Relaxed structures: MgLuPd4In2

A uniaxial stress strained MgLuPd4In2 along [0001]. Positive strain is tensile. Indices refer to the conventional cell of the ordered crystal (R-3m). On the cubic axes of the simpler crystal in which Mg and Lu aren't told apart, [0001] is of the type <111>. The atoms and the rest of the lattice relaxed, so that the only stress is the imposed one.

MgLuPd4In2 (R-3m), relaxed in r2SCAN (VASP):
{"group": "R-3m", "cell": {"a": 4.649, "c": 22.605}, "sites": [["In", "6c", 0, 0, 0.2484], ["Lu", "3a", 0, 0, 0], ["Mg", "3b", 0, 0, 0.5], ["Pd", "6c", 0, 0, 0.1259], ["Pd", "6c", 0, 0, 0.378]]}

MgLuPd4In2 (R-3m), -0.75% uniaxial strain along [0001], relaxed in r2SCAN (VASP):
{"group": "R-3m", "cell": {"a": 4.658, "c": 22.439}, "sites": [["In", "6c", 0, 0, 0.2486], ["Lu", "3a", 0, 0, 0], ["Mg", "3b", 0, 0, 0.5], ["Pd", "6c", 0, 0, 0.1259], ["Pd", "6c", 0, 0, 0.3779]]}

MgLuPd4In2 (R-3m), -0.75% uniaxial strain along [0001], relaxed in PBEsol (VASP):
{"group": "R-3m", "cell": {"a": 4.625, "c": 22.276}, "sites": [["In", "6c", 0, 0, 0.2489], ["Lu", "3a", 0, 0, 0], ["Mg", "3b", 0, 0, 0.5], ["Pd", "6c", 0, 0, 0.1259], ["Pd", "6c", 0, 0, 0.3777]]}

MgLuPd4In2 (R-3m), +0.75% uniaxial strain along [0001], relaxed in r2SCAN (VASP):
{"group": "R-3m", "cell": {"a": 4.639, "c": 22.778}, "sites": [["In", "6c", 0, 0, 0.2481], ["Lu", "3a", 0, 0, 0], ["Mg", "3b", 0, 0, 0.5], ["Pd", "6c", 0, 0, 0.1259], ["Pd", "6c", 0, 0, 0.3781]]}

MgLuPd4In2 (R-3m), +0.75% uniaxial strain along [0001], relaxed in PBEsol (VASP):
{"group": "R-3m", "cell": {"a": 4.606, "c": 22.612}, "sites": [["In", "6c", 0, 0, 0.2484], ["Lu", "3a", 0, 0, 0], ["Mg", "3b", 0, 0, 0.5], ["Pd", "6c", 0, 0, 0.1258], ["Pd", "6c", 0, 0, 0.3779]]}

MgLuPd4In2 (R-3m), +1.5% uniaxial strain along [0001], relaxed in r2SCAN (VASP):
{"group": "R-3m", "cell": {"a": 4.628, "c": 22.948}, "sites": [["In", "6c", 0, 0, 0.2478], ["Lu", "3a", 0, 0, 0], ["Mg", "3b", 0, 0, 0.5], ["Pd", "6c", 0, 0, 0.1258], ["Pd", "6c", 0, 0, 0.3783]]}

MgLuPd4In2 (R-3m), +1.5% uniaxial strain along [0001], relaxed in PBEsol (VASP):
{"group": "R-3m", "cell": {"a": 4.596, "c": 22.781}, "sites": [["In", "6c", 0, 0, 0.2481], ["Lu", "3a", 0, 0, 0], ["Mg", "3b", 0, 0, 0.5], ["Pd", "6c", 0, 0, 0.1258], ["Pd", "6c", 0, 0, 0.3781]]}

MgLuPd4In2 (R-3m), +1.5% uniaxial strain along [0001], other dimensions held, relaxed in r2SCAN (VASP):
{"group": "R-3m", "cell": {"a": 4.649, "c": 22.948}, "sites": [["In", "6c", 0, 0, 0.2479], ["Lu", "3a", 0, 0, 0], ["Mg", "3b", 0, 0, 0.5], ["Pd", "6c", 0, 0, 0.1257], ["Pd", "6c", 0, 0, 0.3782]]}

MgLuPd4In2 (R-3m), +1.5% uniaxial strain along [0001], other dimensions held, relaxed in PBEsol (VASP):
{"group": "R-3m", "cell": {"a": 4.616, "c": 22.781}, "sites": [["In", "6c", 0, 0, 0.2482], ["Lu", "3a", 0, 0, 0], ["Mg", "3b", 0, 0, 0.5], ["Pd", "6c", 0, 0, 0.1257], ["Pd", "6c", 0, 0, 0.378]]}
